Cubic Li6PO5F from first principles

This crystal was built from Li6PO5Cl (F-43m) by replacing Cl by F.

Method
The geometry is from r2SCAN (our DFT code, 500 eV cutoff) under symmetry constraints. Single-point runs followed with the hybrid HSE06 (Quantum ESPRESSO). Values from PBEsol (our DFT code) follow a separate relaxation.

Computing times, on virtual CPUs of a shared AMD EPYC server
Method | k-points | One run
r2SCAN (our DFT code) | 5×5×5 | 22 s on 1 CPU
PBEsol (our DFT code) | 5×5×5 | 12 s on 1 CPU
r2SCAN+D4 (our DFT code) | 5×5×5 | 12 s on 1 CPU
HSE06 (Quantum ESPRESSO) | 3×3×3 | not given
DSH (VASP) | 3×3×3 | not given
RPA@r2SCAN (VASP) | n/a | not given
HSE06+BSE (VASP) | 6×6×6 | not given
One run is the wall time to compute the 13-atom cell from scratch, at fixed geometry with those k-points, plus any analysis of its bands, orbitals and charges, which differs between methods. One run of DSH (VASP) leaves out the run for its permittivity. The time of a method with +BSE in its name includes its semilocal bands and screening, but not the run whose gap it borrows. The RPA's time for a cell covers about twenty starts of its program, on the primitive cell and several k-meshes, which count as one run.

A machine-learned potential finds that this structure, once disturbed, distorts and gains at least 44 meV per atom. The formation energy's elemental references include orthorhombic P.

Properties
Method | Band gap (eV) | Formation energy (eV/atom) | Volume per atom (Å³) | Harmonic-mean electron mass (m_e)
r2SCAN | 6.12 | −2.420 | 10.22 | 0.645
HSE06 | 7.19 | n/a | n/a | n/a
PBEsol | 5.32 | −2.293 | 10.27 | 0.644

In r2SCAN the gap is direct; the valence edge is mainly O p and F p; the conduction edge is mainly Li s and O s. The hybrid DSH in the program VASP disagrees on the band gap, giving 10.13 eV. Excitons were added by the Bethe-Salpeter equation (HSE06+BSE, in VASP), on PBEsol bands moved rigidly to the gap of HSE06. In tests, such excitons' binding energies lay up to 35% above those of published calculations. The ions are held still. In a polar crystal their screening weakens the real binding, at times severalfold if it is well under 1 eV. The equation's k-mesh and limited bands can put its refractive index 5% off, or 10% near the absorption edge. HSE06's gap is often 1 to 3 eV too narrow in a wide-gap crystal, and about 1 eV in a thin film, which puts the excitons too low by as much, and an index up to 15% too high. In HSE06+BSE, the lowest direct exciton's binding energy is 1.65 eV, the lowest bright exciton's energy is 5.54 eV and the mean refractive index at 589 nm is 1.62. The binding energy counts from the smallest direct gap, and that exciton is bright. The cohesive energies that follow leave out zero-point motion and spin-orbit coupling. Auxiliary-field quantum Monte Carlo (AFQMC, in our DFT code with VASP) gives a cohesive energy of 4.61 ± 0.06 eV/atom at the r2SCAN geometry, while PBEsol gives 4.76, r2SCAN gives 4.55, Hartree-Fock gives 3.10 and the RPA on Hartree-Fock's orbitals gives 4.29.

Stability
At 0 K, r2SCAN finds it unstable, with imaginary vibration at the zone centre (down to 200i cm⁻¹). The RPA's numerical error is about 5 meV per atom in a crystal with a clear gap and 15 in one without, or at times three times that, so it doesn't resolve smaller differences. In RPA@r2SCAN (VASP), at the r2SCAN geometry, this crystal's formation energy from the elements is −2.445 eV/atom.

Structure
The crystal is cubic (F-43m). Its primitive cell in POSCAR format:
Li6PO5F
1.0
0 4.0503 4.0503
4.0503 0 4.0503
4.0503 4.0503 0
Li O P F
6 5 1 1
Direct
0.7659 0.2341 0.2341
0.7659 0.2341 0.7659
0.2341 0.7659 0.7659
0.2341 0.7659 0.2341
0.7659 0.7659 0.2341
0.2341 0.2341 0.7659
0 0 0
0.3598 0.3598 0.3598
0.9207 0.3598 0.3598
0.3598 0.3598 0.9207
0.3598 0.9207 0.3598
0.25 0.25 0.25
0.75 0.75 0.75